Crystal record: CuFeV4O12 (P-1)

The starting structure is that of MnV2O6 (C2/m), with Mn replaced by equal parts of Cu and Fe in one ordered arrangement.

Structure relaxed by LDA in a DFT program. Relaxed separately: the machine-learned potential CHGNet 0.3.0.

Computing times, on virtual CPUs of a shared Intel Xeon (Granite Rapids) server
Method | k-points | One run
LDA | 5×3×3 | 2.3 min on 2 CPUs
r2SCAN | 5×3×3 | 8.2 min on 1 CPU
CHGNet 0.3.0 | n/a | under 1 s on 1 CPU
One run is the wall time to compute the 18-atom cell from scratch, at fixed geometry with those k-points, plus any analysis of its bands, orbitals and charges, which differs between methods.

The spins were started parallel, and another order may lie lower.

The crystal is triclinic (P-1). Its primitive cell in POSCAR format:
CuFeV4O12
1.0
5.0273 -0.0011 -0.0011
-1.2602 6.5227 -0.0521
-2.4812 -0.428 6.5436
O V Fe Cu
12 4 1 1
Direct
0.2631 0.6078 0.35
0.7483 0.3752 0.226
0.8405 0.7433 0.4422
0.1686 0.2798 0.0264
0.4374 0.0901 0.3605
0.4691 0.8829 0.1154
0.2517 0.6248 0.774
0.7369 0.3922 0.65
0.8314 0.7202 0.9736
0.1595 0.2567 0.5578
0.5309 0.1171 0.8846
0.5626 0.9099 0.6395
0.5247 0.8145 0.3819
0.4621 0.1834 0.1171
0.5379 0.8166 0.8829
0.4753 0.1855 0.6181
0 0.5 0.5
0 0.5 0

V has 5 O at 1.64 to 2.00 Å; Fe has 6 O at 1.92 to 2.00 Å.

At 0 K, LDA finds it unstable, with imaginary vibration at the zone centre (down to 60i cm⁻¹).

Property | LDA | CHGNet 0.3.0
Band gap (eV) | 0.04 | n/a
Formation energy (eV/atom) | −2.252 | n/a
Spin moment per atom (μB) | 0.28 | n/a
Volume per atom (Å³) | 11.91 | 13.36
Bulk modulus (GPa) | 40 | 30
Shear modulus (GPa) | 27 | 18

The LDA gap is so narrow that the bands may be crossed or inverted.